Crystal record: MgRh4Al3 (I4/mmm)

This crystal was modelled from MgRh4Al3 (P4/mmm) by rearranging the Mg and Al atoms into a pattern of space group I4/mmm.

r2SCAN: meta-GGA DFT (VASP), gave the structure
PBEsol: plane-wave DFT (Quantum ESPRESSO), relaxed for itself
PET-MAD-S 1.6: machine-learned potential, relaxed for itself

Computing times, on virtual CPUs of a shared Intel Xeon server
Method | k-points | One run
r2SCAN (VASP) | 6×6×6 | not given
r2SCAN (GPAW) | 6×6×6 | 7.5 min on 8 CPUs
PBEsol (Quantum ESPRESSO) | 6×6×6 | not given
MGGAC (VASP) | 6×6×6 | not given
PET-MAD-S 1.6 | n/a | under 1 s on 1 CPU
One run is the wall time to compute the 16-atom cell from scratch, at fixed geometry with those k-points, plus any analysis of its bands, orbitals and charges, which differs between methods.

The density of states is a broadened average over interpolated bands, and can be 20% or more from the value at the Fermi level itself. The k-mesh alone can make changes of about 3% in the density of states, so its trend here is hardly resolved.

data_MgRh4Al3
_symmetry_space_group_name_H-M 'I4/mmm'
_symmetry_Int_Tables_number 139
_cell_length_a 5.997
_cell_length_b 5.997
_cell_length_c 11.972
_cell_angle_alpha 90
_cell_angle_beta 90
_cell_angle_gamma 90
loop_
_atom_site_label
_atom_site_fract_x
_atom_site_fract_y
_atom_site_fract_z
Mg1 0 0 0.1231
Al1 0 0 0.3729
Al2 0 0.5 0.1249
Rh1 0.2573 0.2573 0
Rh2 0.25 0.25 0.25

At 0 K, PET-MAD-S 1.6 finds no imaginary vibration in a supercell of 64 atoms. In r2SCAN another ordering, of space group I41/amd, lies 4 meV/atom lower.

Property | Method and value
Formation energy (eV/atom) | r2SCAN gives −1.071, PBEsol gives −0.981, PET-MAD-S 1.6 gives −1.050
Volume per atom (Å³) | r2SCAN gives 13.46, PBEsol gives 13.39, PET-MAD-S 1.6 gives 13.50
Bulk modulus (GPa) | PET-MAD-S 1.6 gives 169
Density of states within 0.4 eV of E_F (states/eV per atom) | r2SCAN gives 0.18, PBEsol gives 0.19

It has no band gap in r2SCAN, and the states at the Fermi level are mainly Rh d.